Relaxed structures: HfSnO4

In HfSnO4, one Sn atom in 4 was replaced by Ga or Ge. All runs used one cell of 24 atoms, in which the atoms and the lattice relaxed.

HfSnO4 (P-421m), relaxed in AM05 (VASP):
{"group": "P-42_1m", "cell": {"a": 4.799, "c": 6.425}, "sites": [["Hf", "2c", 0, 0.5, 0.8763], ["O", "4e", 0.1946, 0.3054, 0.1253], ["O", "4e", 0.1955, 0.3045, 0.6267], ["Sn", "2c", 0, 0.5, 0.3762]]}

HfSnO4 (P-421m), relaxed in r2SCAN+D3(BJ)-ATM (our DFT code):
{"group": "P-42_1m", "cell": {"a": 4.791, "c": 6.431}, "sites": [["Hf", "2c", 0, 0.5, 0.8752], ["O", "4e", 0.1938, 0.3062, 0.1275], ["O", "4e", 0.1967, 0.3033, 0.6245], ["Sn", "2c", 0, 0.5, 0.377]]}

HfSnO4 (P-421m), relaxed in MS-PBEl (VASP):
{"group": "P-42_1m", "cell": {"a": 4.825, "c": 6.446}, "sites": [["Hf", "2c", 0, 0.5, 0.8758], ["O", "4e", 0.1946, 0.3054, 0.1253], ["O", "4e", 0.1957, 0.3043, 0.6261], ["Sn", "2c", 0, 0.5, 0.3761]]}

HfSnO4 (P-421m), relaxed in HSE06 (VASP):
{"group": "P-42_1m", "cell": {"a": 4.787, "c": 6.41}, "sites": [["Hf", "2c", 0, 0.5, 0.8753], ["O", "4e", 0.1941, 0.3059, 0.1264], ["O", "4e", 0.1961, 0.3039, 0.6251], ["Sn", "2c", 0, 0.5, 0.3764]]}

Ga substituting for Sn in HfSnO4 (P-421m), 1 in 4, spin-polarized, relaxed in r2SCAN (our DFT code):
24
Lattice="4.7789 4.7789 0 -4.7907 4.7907 0 -0.0059 4.7848 6.3792" pbc="T T T"
Hf -2.401 7.18 0.722
O 0.924 3.855 0.814
O -0.936 5.715 0.814
O 3.849 5.709 0.814
O 0.918 8.64 0.814
Hf 2.384 7.174 0.872
Sn -0.006 4.785 2.412
O -3.342 6.24 2.386
O -1.461 8.121 2.386
Sn -0.012 9.57 2.419
O -1.462 3.329 2.452
O 1.45 6.241 2.452
O -0.956 5.735 3.985
Sn -2.401 7.18 3.973
Ga 2.384 7.174 3.98
O -3.846 8.625 3.985
O 0.963 8.595 3.986
O -0.986 10.544 3.986
O 1.463 6.253 5.509
O 3.305 8.095 5.509
Hf -0.006 4.785 5.57
O -1.474 8.107 5.576
Hf -0.012 9.57 5.559
O 1.451 11.032 5.576

Ga substituting for Sn in HfSnO4 (P-421m), 1 in 4, spin-polarized, relaxed in PBEsol (our DFT code) (doubtful):
24
Lattice="4.7801 4.7801 0 -4.7903 4.7903 0 -0.0051 4.7852 6.3801" pbc="T T T"
Hf -2.4 7.18 0.712
O 0.926 3.854 0.805
O -0.937 5.717 0.805
O 3.85 5.711 0.813
O 0.92 8.64 0.813
Hf 2.385 7.175 0.875
O -1.461 3.329 2.444
Sn -0.005 4.785 2.407
O -3.337 6.244 2.376
O 1.451 6.241 2.444
O -1.464 8.117 2.376
Sn -0.01 9.57 2.429
O -0.954 5.734 3.993
Sn -2.4 7.18 3.976
Ga 2.385 7.175 3.98
O -3.847 8.627 3.993
O 0.965 8.596 3.996
O -0.985 10.545 3.996
O 1.46 6.25 5.515
O 3.31 8.1 5.515
Hf -0.01 9.57 5.546
Hf -0.005 4.785 5.577
O -1.474 8.107 5.587
O 1.453 11.034 5.587

Ga substituting for Sn in HfSnO4 (P-421m), 1 in 4, spin-polarized, relaxed in AM05 (VASP) (doubtful):
24
Lattice="4.7798 4.7798 0 -4.7894 4.7894 0 -0.0048 4.7846 6.3663" pbc="T T T"
Hf -2.4 7.179 0.709
O 0.929 3.851 0.794
O -0.939 5.718 0.794
O 3.847 5.713 0.804
O 0.923 8.636 0.804
Hf 2.385 7.174 0.87
O -1.464 3.326 2.432
Sn -0.005 4.785 2.399
O -3.333 6.246 2.364
O 1.454 6.243 2.432
O -1.466 8.113 2.364
Sn -0.01 9.569 2.421
O -0.95 5.73 3.991
Sn -2.4 7.179 3.97
Ga 2.385 7.174 3.974
O -3.849 8.629 3.991
O 0.962 8.598 3.994
O -0.981 10.541 3.994
O 1.457 6.247 5.512
O 3.313 8.102 5.512
Hf -0.01 9.569 5.536
Hf -0.005 4.785 5.567
O -1.47 8.108 5.583
O 1.451 11.03 5.583

Ga substituting for Sn in HfSnO4 (P-421m), 1 in 4, spin-polarized, relaxed in r2SCAN+D3(BJ)-ATM (our DFT code):
24
Lattice="4.7707 4.7707 0 -4.7823 4.7823 0 -0.0058 4.7765 6.3725" pbc="T T T"
Hf -2.397 7.168 0.721
O 0.923 3.848 0.813
O -0.934 5.705 0.813
O 3.842 5.699 0.813
O 0.917 8.625 0.813
Hf 2.38 7.162 0.871
Sn -0.006 4.777 2.41
O -3.336 6.229 2.383
O -1.458 8.107 2.383
Sn -0.012 9.553 2.417
O -1.459 3.323 2.45
O 1.447 6.23 2.45
O -0.955 5.726 3.981
Sn -2.397 7.168 3.969
Ga 2.38 7.162 3.975
O -3.839 8.61 3.981
O 0.962 8.58 3.982
O -0.985 10.527 3.982
O 1.46 6.242 5.502
O 3.299 8.081 5.502
Hf -0.006 4.777 5.564
O -1.472 8.093 5.57
Hf -0.012 9.553 5.553
O 1.448 11.013 5.57

Ga substituting for Sn in HfSnO4 (P-421m), 1 in 4, spin-polarized, relaxed in MS-PBEl (VASP):
24
Lattice="4.8055 4.8055 0 -4.8178 4.8178 0 -0.0062 4.8117 6.3903" pbc="T T T"
Hf -2.415 7.221 0.721
O 0.934 3.872 0.801
O 3.867 5.744 0.802
O -0.946 5.752 0.801
O 0.927 8.684 0.802
Hf 2.397 7.214 0.875
O -1.472 3.346 2.44
Sn -0.006 4.812 2.41
O -3.356 6.279 2.382
O 1.46 6.278 2.44
O -1.474 8.162 2.382
Sn -0.012 9.623 2.419
O -0.957 5.762 4.004
Sn -2.415 7.221 3.987
Ga 2.397 7.214 3.979
O 0.962 8.649 4.006
O -3.873 8.679 4.004
O -0.986 10.598 4.006
O 1.467 6.285 5.536
O 3.326 8.144 5.536
Hf -0.006 4.812 5.583
O -1.479 8.157 5.6
Hf -0.012 9.623 5.569
O 1.454 11.09 5.6

Ga substituting for Sn in HfSnO4 (P-421m), 1 in 4, spin-polarized, relaxed in HSE06 (VASP):
24
Lattice="4.7517 4.7517 0 -4.7969 4.7969 0 -0.0226 4.7743 6.3684" pbc="T T T"
Hf -2.421 7.173 0.708
O 0.912 3.84 0.824
O -0.957 5.709 0.824
O 3.815 5.689 0.785
O 0.892 8.612 0.785
Hf 2.353 7.15 0.883
Sn -0.023 4.774 2.429
O -3.359 6.235 2.378
O -1.483 8.111 2.378
Sn -0.045 9.549 2.357
O -1.477 3.32 2.451
O 1.432 6.229 2.451
O -0.977 5.729 3.986
Sn -2.421 7.173 3.966
Ga 2.353 7.15 3.978
O -3.865 8.617 3.986
O 0.901 8.603 3.975
O -0.991 10.495 3.975
Hf -0.023 4.774 5.545
O 1.442 6.238 5.499
O 3.265 8.062 5.499
O -1.49 8.104 5.565
Hf -0.045 9.549 5.629
O 1.4 10.993 5.565

Ge substituting for Sn in HfSnO4 (P-421m), 1 in 4, relaxed in r2SCAN (our DFT code):
24
Lattice="4.7551 4.7551 0 -4.7603 4.7603 0 -0.0026 4.7577 6.3575" pbc="T T T"
Hf -2.383 7.138 0.735
O 0.916 3.839 0.824
O -0.921 5.677 0.824
O 3.835 5.675 0.801
Hf 2.375 7.135 0.85
O 0.914 8.596 0.801
Sn -0.003 4.758 2.418
O -3.319 6.202 2.363
O -1.447 8.074 2.363
Sn -0.005 9.515 2.415
O 1.477 6.238 2.514
O 3.272 8.033 2.514
O -0.95 5.706 3.97
Sn -2.383 7.138 3.961
Ge 2.375 7.135 3.962
O 0.987 8.523 3.98
O -3.815 8.57 3.97
O -0.997 10.507 3.98
O 1.484 6.244 5.414
O 3.266 8.026 5.414
Hf -0.003 4.758 5.542
Hf -0.005 9.515 5.532
O -1.461 8.06 5.571
O 1.451 10.971 5.571

Ge substituting for Sn in HfSnO4 (P-421m), 1 in 4, relaxed in PBEsol (our DFT code):
24
Lattice="4.7558 4.7558 0 -4.7626 4.7626 0 -0.0034 4.7592 6.3617" pbc="T T T"
Hf -2.385 7.141 0.731
O 0.917 3.839 0.818
O -0.924 5.68 0.818
O 3.834 5.677 0.798
Hf 2.374 7.137 0.845
O 0.914 8.597 0.798
Sn -0.003 4.759 2.417
O -3.319 6.207 2.357
O -1.451 8.075 2.357
Sn -0.007 9.518 2.417
O 1.479 6.241 2.507
O 3.27 8.033 2.507
O -0.95 5.705 3.981
Sn -2.385 7.141 3.965
Ge 2.374 7.137 3.965
O 0.984 8.527 3.992
O -3.82 8.576 3.981
O -0.998 10.509 3.992
O 1.481 6.244 5.424
O 3.268 8.03 5.424
Hf -0.007 9.518 5.537
Hf -0.003 4.759 5.551
O -1.462 8.063 5.58
O 1.448 10.973 5.58

Ge substituting for Sn in HfSnO4 (P-421m), 1 in 4, relaxed in AM05 (VASP):
24
Lattice="4.7585 4.7585 0 -4.7627 4.7627 0 -0.0021 4.7606 6.3502" pbc="T T T"
Hf -2.383 7.142 0.731
O 0.921 3.838 0.808
O -0.925 5.684 0.808
O 3.834 5.683 0.789
Hf 2.377 7.14 0.837
O 0.92 8.597 0.789
O -3.315 6.21 2.348
O -1.452 8.073 2.348
Sn -0.002 4.761 2.409
Sn -0.004 9.521 2.408
O 1.481 6.244 2.49
O 3.273 8.036 2.49
O -0.945 5.703 3.98
Sn -2.383 7.142 3.961
Ge 2.377 7.14 3.961
O 0.981 8.536 3.99
O -3.822 8.581 3.98
O -0.989 10.506 3.99
O 1.48 6.242 5.429
O 3.275 8.037 5.429
Hf -0.002 4.761 5.544
Hf -0.004 9.521 5.532
O -1.457 8.068 5.576
O 1.449 10.974 5.576

Ge substituting for Sn in HfSnO4 (P-421m), 1 in 4, relaxed in r2SCAN+D3(BJ)-ATM (our DFT code):
24
Lattice="4.7466 4.7466 0 -4.752 4.752 0 -0.0027 4.7493 6.3513" pbc="T T T"
Hf -2.379 7.125 0.733
O 0.915 3.832 0.824
O -0.92 5.667 0.824
O 3.828 5.665 0.801
Hf 2.371 7.123 0.849
O 0.913 8.58 0.801
Sn -0.003 4.749 2.415
O -3.314 6.191 2.361
O -1.444 8.06 2.361
Sn -0.005 9.499 2.413
O 1.474 6.226 2.512
O 3.267 8.019 2.512
O -0.949 5.696 3.966
Sn -2.379 7.125 3.957
Ge 2.371 7.123 3.957
O 0.986 8.507 3.976
O -3.808 8.555 3.966
O -0.997 10.49 3.976
O 1.481 6.233 5.408
O 3.26 8.012 5.408
Hf -0.003 4.749 5.537
Hf -0.005 9.499 5.526
O -1.459 8.046 5.565
O 1.448 10.952 5.565

Ge substituting for Sn in HfSnO4 (P-421m), 1 in 4, relaxed in MS-PBEl (VASP):
24
Lattice="4.7835 4.7835 0 -4.789 4.789 0 -0.0028 4.7862 6.3647" pbc="T T T"
Hf -2.397 7.181 0.734
O 0.926 3.858 0.812
O -0.931 5.715 0.812
O 3.854 5.713 0.789
Hf 2.389 7.178 0.846
O 0.924 8.643 0.789
Sn -0.003 4.786 2.413
O -3.334 6.244 2.357
O -1.46 8.118 2.357
Sn -0.006 9.572 2.411
O 1.49 6.279 2.507
O 3.288 8.077 2.507
O -0.952 5.735 3.986
Sn -2.397 7.181 3.973
Ge 2.389 7.178 3.97
O -3.843 8.626 3.986
O 0.985 8.582 3.994
O -0.996 10.563 3.994
O 1.49 6.279 5.433
O 3.288 8.077 5.433
Hf -0.006 9.572 5.539
Hf -0.003 4.786 5.551
O -1.466 8.112 5.591
O 1.455 11.033 5.591

Ge substituting for Sn in HfSnO4 (P-421m), 1 in 4, relaxed in HSE06 (VASP):
24
Lattice="4.7438 4.7438 0 -4.7481 4.7481 0 -0.0021 4.746 6.3297" pbc="T T T"
Hf -2.376 7.12 0.732
O 0.916 3.828 0.815
O -0.92 5.664 0.815
O 3.825 5.663 0.791
Hf 2.37 7.118 0.845
O 0.915 8.573 0.791
O -3.308 6.188 2.349
O -1.445 8.052 2.349
Sn -0.002 4.746 2.404
Sn -0.004 9.492 2.402
O 1.477 6.225 2.5
O 3.262 8.01 2.5
Sn -2.376 7.12 3.947
Ge 2.37 7.118 3.947
O -0.945 5.689 3.956
O 0.981 8.506 3.966
O -3.807 8.551 3.956
O -0.99 10.478 3.966
O 1.48 6.228 5.396
O 3.259 8.008 5.396
Hf -0.002 4.746 5.518
Hf -0.004 9.492 5.509
O -1.455 8.042 5.553
O 1.446 10.942 5.553
